Trigonal Tl2MnF6 from first principles

This crystal was modelled from Tl2CrF6 (P-3m1) by replacing Cr by Mn.

How was it computed?
Structure relaxed by PBEsol in our DFT code. Also run on that structure: the hybrid HSE06 (VASP).

Computing times, on virtual CPUs of a shared AMD EPYC server
Method | k-points | One run
PBEsol (our DFT code) | 6×6×6 | 40 s on 1 CPU
r2SCAN (our DFT code) | 6×6×6 | 27 s on 1 CPU
TM (VASP) | 6×6×6 | not given
HSE06 (VASP) | 4×4×4 | not given
One run is the wall time to compute the 9-atom cell from scratch, at fixed geometry with those k-points, plus any analysis of its bands, orbitals and charges, which differs between methods.

Spin-orbit coupling is left out of the properties listed below, though the crystal holds Tl. The formation energy's elemental references include antiferromagnetic fcc Mn. Bulk Tl2MnF6 was computed with parallel spins. At its relaxed geometry under PBEsol, the lower of two antiparallel starts ends within 15 meV per magnetic atom, so the true order is left open.

What does the calculation predict?
Property | Method and value
Band gap (eV) | PBEsol gives 2.07, HSE06 gives 3.54
Formation energy (eV/atom) | PBEsol gives −2.177
Spin moment per atom (μB) | PBEsol gives 0.33, HSE06 gives 0.33
Volume per atom (Å³) | PBEsol gives 15.52

In PBEsol the valence edge is mainly F p, Mn d and Tl s; the conduction edge is mainly Mn d. Local-orbital LDA in the program SIESTA disagrees on the volume per atom, giving 13.76 Å³. The hybrid HSE06 in our DFT code has no result, as its electronic state failed the program's own checks. PBEsol+DMFT in the program w2dynamics has no result, as its Monte Carlo chains stayed in different states.

What is known of its stability?
At 0 K, PBEsol finds no imaginary vibration at the zone centre, though the machine-learned potential CHGNet 0.3.0 finds it unstable against strain.

Where are the atoms?
The crystal is trigonal (P-3m1). Its primitive cell in JSON:
{"lattice_angstrom": [[5.7766, 0.0, 0.0], [-2.8883, 5.0027, 0.0], [0.0, 0.0, 4.8325]], "species": ["F", "F", "F", "F", "F", "F", "Mn", "Tl", "Tl"], "fractional": [[0.3004, 0.1502, 0.7892], [0.6996, 0.8498, 0.2108], [0.8498, 0.1502, 0.7892], [0.1502, 0.8498, 0.2108], [0.8498, 0.6996, 0.7892], [0.1502, 0.3004, 0.2108], [0.0, 0.0, 0.0], [0.6667, 0.3333, 0.2951], [0.3333, 0.6667, 0.7049]]}